Relaxed structures: Cd2HgZnS4

In Cd2HgZnS4, every Cd atom was replaced by Be, Mg or Sn. Each began in the structure of Cd2HgZnS4, and the atoms and the lattice relaxed within its symmetry.

Cd2HgZnS4 (Cm), relaxed in HSE06 (VASP):
{"group": "Cm", "cell": {"a": 13.566, "b": 4.076, "c": 7.092, "beta": 99.82}, "sites": [["Cd", "2a", 0.0029, 0.5, 0.5074], ["Cd", "2a", 0.4958, 0.5, 0.9928], ["Hg", "2a", 0.2507, 0.5, 0.2472], ["S", "2a", 0.0589, 0.5, 0.1862], ["S", "2a", 0.0745, 0, 0.6933], ["S", "2a", 0.305, 0.5, 0.9164], ["S", "2a", 0.3122, 0, 0.457], ["Zn", "2a", 0.25, 0, 0.7497]]}

Cd2HgZnS4 (Cm), relaxed in PBEsol (VASP):
{"group": "Cm", "cell": {"a": 13.435, "b": 4.032, "c": 7.026, "beta": 99.75}, "sites": [["Cd", "2a", 0.0028, 0.5, 0.5083], ["Cd", "2a", 0.4953, 0.5, 0.9922], ["Hg", "2a", 0.2508, 0.5, 0.2465], ["S", "2a", 0.0584, 0.5, 0.1863], ["S", "2a", 0.0754, 0, 0.6939], ["S", "2a", 0.3046, 0.5, 0.9145], ["S", "2a", 0.3124, 0, 0.4585], ["Zn", "2a", 0.2503, 0, 0.7499]]}

Cd2HgZnS4 (Cm), relaxed in r2SCAN (VASP):
{"group": "Cm", "cell": {"a": 13.535, "b": 4.06, "c": 7.089, "beta": 99.7}, "sites": [["Cd", "2a", 0.003, 0.5, 0.5079], ["Cd", "2a", 0.4954, 0.5, 0.9919], ["Hg", "2a", 0.2512, 0.5, 0.2463], ["S", "2a", 0.0583, 0.5, 0.1861], ["S", "2a", 0.0755, 0, 0.6939], ["S", "2a", 0.3045, 0.5, 0.9139], ["S", "2a", 0.3124, 0, 0.46], ["Zn", "2a", 0.2498, 0, 0.75]]}

Be2HgZnS4 (Cm), relaxed in PBEsol (VASP):
{"group": "Cm", "cell": {"a": 12.436, "b": 3.667, "c": 6.398, "beta": 99.67}, "sites": [["Be", "2a", 0.0036, 0, 0.0067], ["Be", "2a", 0.4969, 0, 0.493], ["Hg", "2a", 0.2607, 0, 0.7556], ["S", "2a", 0.1642, 0.5, 0.5352], ["S", "2a", 0.1725, 0, 0.0757], ["S", "2a", 0.4405, 0.5, 0.3129], ["S", "2a", 0.4608, 0, 0.8208], ["Zn", "2a", 0.2509, 0.5, 0.25]]}

Mg2HgZnS4 (Cm), relaxed in HSE06 (VASP):
{"group": "Cm", "cell": {"a": 13.22, "b": 4.001, "c": 6.967, "beta": 99.94}, "sites": [["Hg", "2a", 0.2498, 0.5, 0.2463], ["Mg", "2a", 0.0048, 0.5, 0.5069], ["Mg", "2a", 0.4983, 0.5, 0.9945], ["S", "2a", 0.0526, 0.5, 0.1843], ["S", "2a", 0.0687, 0, 0.6912], ["S", "2a", 0.3097, 0.5, 0.9176], ["S", "2a", 0.3169, 0, 0.4593], ["Zn", "2a", 0.2492, 0, 0.75]]}

Mg2HgZnS4 (Cm), relaxed in PBEsol (VASP):
{"group": "Cm", "cell": {"a": 13.131, "b": 3.977, "c": 6.936, "beta": 99.91}, "sites": [["Hg", "2a", 0.2504, 0.5, 0.2456], ["Mg", "2a", 0.0051, 0.5, 0.5073], ["Mg", "2a", 0.4982, 0.5, 0.9943], ["S", "2a", 0.0529, 0.5, 0.1846], ["S", "2a", 0.0698, 0, 0.692], ["S", "2a", 0.3085, 0.5, 0.9154], ["S", "2a", 0.3161, 0, 0.4608], ["Zn", "2a", 0.2491, 0, 0.7501]]}

Mg2HgZnS4 (Cm), relaxed in r2SCAN (VASP):
{"group": "Cm", "cell": {"a": 13.181, "b": 3.988, "c": 6.969, "beta": 99.86}, "sites": [["Hg", "2a", 0.2502, 0.5, 0.2452], ["Mg", "2a", 0.0053, 0.5, 0.5075], ["Mg", "2a", 0.4982, 0.5, 0.9941], ["S", "2a", 0.0516, 0.5, 0.1843], ["S", "2a", 0.0693, 0, 0.6919], ["S", "2a", 0.3093, 0.5, 0.9152], ["S", "2a", 0.3171, 0, 0.462], ["Zn", "2a", 0.249, 0, 0.7499]]}

Sn2HgZnS4 (Cm), relaxed in PBEsol (VASP):
{"group": "Cm", "cell": {"a": 15.4, "b": 3.966, "c": 6.943, "beta": 116.61}, "sites": [["Hg", "2a", 0.2557, 0.5, 0.3099], ["S", "2a", 0.0709, 0.5, 0.1393], ["S", "2a", 0.0833, 0, 0.6459], ["S", "2a", 0.3139, 0.5, 0.0192], ["S", "2a", 0.3227, 0, 0.5723], ["Sn", "2a", 0.4704, 0.5, 0.8675], ["Sn", "2a", 0.4799, 0, 0.3828], ["Zn", "2a", 0.2532, 0, 0.8131]]}

Sn2HgZnS4 (Cm), relaxed in r2SCAN (VASP):
{"group": "Cm", "cell": {"a": 15.744, "b": 3.983, "c": 6.999, "beta": 116.17}, "sites": [["Hg", "2a", 0.2582, 0.5, 0.3088], ["S", "2a", 0.0717, 0.5, 0.1416], ["S", "2a", 0.0843, 0, 0.6479], ["S", "2a", 0.309, 0.5, 0.0109], ["S", "2a", 0.3174, 0, 0.568], ["Sn", "2a", 0.4724, 0.5, 0.8733], ["Sn", "2a", 0.4855, 0, 0.3896], ["Zn", "2a", 0.2515, 0, 0.8097]]}

Mg2HgZnS4 (Cm), held on the lattice of Cd2HgZnS4, relaxed in HSE06 (VASP):
{"group": "Cm", "cell": {"a": 13.568, "b": 4.077, "c": 7.091, "beta": 99.82}, "sites": [["Hg", "2a", 0.2493, 0.5, 0.2469], ["Mg", "2a", 0.0044, 0.5, 0.5066], ["Mg", "2a", 0.4981, 0.5, 0.9948], ["S", "2a", 0.0537, 0.5, 0.1844], ["S", "2a", 0.0692, 0, 0.6912], ["S", "2a", 0.3098, 0.5, 0.9184], ["S", "2a", 0.3167, 0, 0.4586], ["Zn", "2a", 0.2488, 0, 0.749]]}

Mg2HgZnS4 (Cm), held on the lattice of Cd2HgZnS4, relaxed in PBEsol (VASP):
{"group": "Cm", "cell": {"a": 13.435, "b": 4.032, "c": 7.026, "beta": 99.75}, "sites": [["Hg", "2a", 0.2496, 0.5, 0.2463], ["Mg", "2a", 0.0047, 0.5, 0.5072], ["Mg", "2a", 0.4978, 0.5, 0.9943], ["S", "2a", 0.0539, 0.5, 0.1846], ["S", "2a", 0.0705, 0, 0.692], ["S", "2a", 0.3086, 0.5, 0.9161], ["S", "2a", 0.3162, 0, 0.4603], ["Zn", "2a", 0.2487, 0, 0.7493]]}

Mg2HgZnS4 (Cm), held on the lattice of Cd2HgZnS4, relaxed in r2SCAN (VASP):
{"group": "Cm", "cell": {"a": 13.537, "b": 4.06, "c": 7.089, "beta": 99.71}, "sites": [["Hg", "2a", 0.2494, 0.5, 0.2459], ["Mg", "2a", 0.0048, 0.5, 0.5073], ["Mg", "2a", 0.498, 0.5, 0.9942], ["S", "2a", 0.0525, 0.5, 0.1843], ["S", "2a", 0.07, 0, 0.6918], ["S", "2a", 0.3095, 0.5, 0.9159], ["S", "2a", 0.3171, 0, 0.4616], ["Zn", "2a", 0.2487, 0, 0.749]]}
